Relaxed structures: CdSnAsSb

In CdSnAsSb, every Sn atom was replaced by Ge or Pb. Each began in the structure of CdSnAsSb, and the atoms and the lattice relaxed within its symmetry.

CdSnAsSb (Cc), relaxed in rVV10 (VASP):
{"group": "Cc", "cell": {"a": 9.149, "b": 9.15, "c": 7.784, "beta": 125.24}, "sites": [["As", "4a", 0.3625, 0.1239, 0.2506], ["Cd", "4a", 0.0007, 0.1377, 0.0002], ["Sb", "4a", 0.3629, 0.3772, 0.7494], ["Sn", "4a", 0.4775, 0.1154, 0.9999]]}

CdSnAsSb (Cc), relaxed in optB88-vdW (CP2K):
{"group": "Cc", "cell": {"a": 9.149, "b": 9.15, "c": 7.781, "beta": 125.27}, "sites": [["As", "4a", 0.3627, 0.1233, 0.2505], ["Cd", "4a", 0.0012, 0.1386, 0.0002], ["Sb", "4a", 0.3623, 0.3769, 0.7495], ["Sn", "4a", 0.4774, 0.1158, 0.9998]]}

CdGeAsSb (Cc), relaxed in optB88-vdW (CP2K):
{"group": "Cc", "cell": {"a": 8.927, "b": 8.925, "c": 7.415, "beta": 125.78}, "sites": [["As", "4a", 0.3733, 0.1126, 0.2507], ["Cd", "4a", 0.0027, 0.1376, 0.0003], ["Ge", "4a", 0.4772, 0.1143, 0.9999], ["Sb", "4a", 0.3504, 0.3656, 0.7492]]}

CdPbAsSb (Cc), relaxed in rVV10 (VASP):
{"group": "Cc", "cell": {"a": 9.267, "b": 9.267, "c": 7.966, "beta": 124.87}, "sites": [["As", "4a", 0.356, 0.1297, 0.2511], ["Cd", "4a", 0.0016, 0.1404, 0.0011], ["Pb", "4a", 0.4772, 0.1179, 0.999], ["Sb", "4a", 0.3689, 0.3859, 0.7488]]}

CdPbAsSb (Cc), relaxed in optB88-vdW (CP2K):
{"group": "Cc", "cell": {"a": 9.25, "b": 9.251, "c": 7.94, "beta": 124.98}, "sites": [["As", "4a", 0.3575, 0.1279, 0.251], ["Cd", "4a", 0.0018, 0.1409, 0.0009], ["Pb", "4a", 0.4771, 0.1177, 0.9993], ["Sb", "4a", 0.3673, 0.384, 0.749]]}

CdGeAsSb (Cc), held on the lattice of CdSnAsSb, relaxed in r2SCAN (our DFT code):
{"group": "Cc", "cell": {"a": 8.998, "b": 8.995, "c": 7.641, "beta": 125.32}, "sites": [["As", "4a", 0.3751, 0.1112, 0.2502], ["Cd", "4a", 0.0014, 0.1371, 0.0001], ["Ge", "4a", 0.4775, 0.1139, 0], ["Sb", "4a", 0.3497, 0.3636, 0.7498]]}

CdGeAsSb (Cc), held on the lattice of CdSnAsSb, relaxed in PBEsol (our DFT code):
{"group": "Cc", "cell": {"a": 8.933, "b": 8.927, "c": 7.601, "beta": 125.23}, "sites": [["As", "4a", 0.3736, 0.1129, 0.2503], ["Cd", "4a", 0.0016, 0.1371, 0.0002], ["Ge", "4a", 0.4774, 0.114, 0], ["Sb", "4a", 0.3511, 0.3651, 0.7496]]}

CdGeAsSb (Cc), held on the lattice of CdSnAsSb, relaxed in optB88-vdW (CP2K):
{"group": "Cc", "cell": {"a": 9.154, "b": 9.149, "c": 7.782, "beta": 125.29}, "sites": [["As", "4a", 0.3735, 0.1127, 0.2504], ["Cd", "4a", 0.0022, 0.1379, 0.0004], ["Ge", "4a", 0.477, 0.1142, 0.9998], ["Sb", "4a", 0.3508, 0.3654, 0.7495]]}
